Monoclinic Zr4VCr3Ge4 from first principles

Zr4VCr3Ge4 was built from ZrVGe (I4/mmm) by replacing 75% of the V by Cr in an ordered pattern.

Method
The geometry is from r2SCAN (500 eV cutoff) under symmetry constraints. Values from the machine-learned potential SevenNet-0 follow a separate relaxation.

Computing times, on virtual CPUs of a shared AMD EPYC server
Method | k-points | One run
r2SCAN | 6×6×6 | 86 s on 4 CPUs
r2SCAN+rVV10 | 6×6×6 | 1.9 min on 2 CPUs
SevenNet-0 | n/a | under 1 s on 1 CPU
One run is the wall time to compute the 12-atom cell from scratch, at fixed geometry with those k-points, plus any analysis of its bands, orbitals and charges, which differs between methods.

A machine-learned potential finds that this structure, once disturbed, distorts and gains at least 6 meV per atom. r2SCAN tends to overstate a metal's moments. Bulk Zr4VCr3Ge4 was computed with parallel spins. At its relaxed geometry under PBEsol, one antiparallel start ends within 15 meV per magnetic atom, so the true order is left open. That test may not hold for r2SCAN, which finds much larger moments. A review of the runs doubts the volume per atom from r2SCAN+rVV10, as the run may have ended in a false, metastable or unconverged electronic or spin state.

Structure
data_Zr4VCr3Ge4
_symmetry_space_group_name_H-M 'C2/m'
_symmetry_Int_Tables_number 12
_cell_length_a 5.364
_cell_length_b 14.416
_cell_length_c 5.362
_cell_angle_alpha 90
_cell_angle_beta 90.79
_cell_angle_gamma 90
loop_
_atom_site_label
_atom_site_fract_x
_atom_site_fract_y
_atom_site_fract_z
Cr1 0 0 0.5
Cr2 0 0.5 0
V1 0 0.5 0.5
Cr3 0 0 0
Ge1 0.2513 0.3725 0.2494
Zr1 0.2516 0.177 0.2512

Stability
At 0 K, r2SCAN finds it unstable, with imaginary vibration at the zone centre (down to 110i cm⁻¹).

Properties
Property | Method and value
Formation energy (eV/atom) | SevenNet-0 gives −0.588
Volume per atom (Å³) | SevenNet-0 gives 16.52
Bulk modulus (GPa) | SevenNet-0 gives 155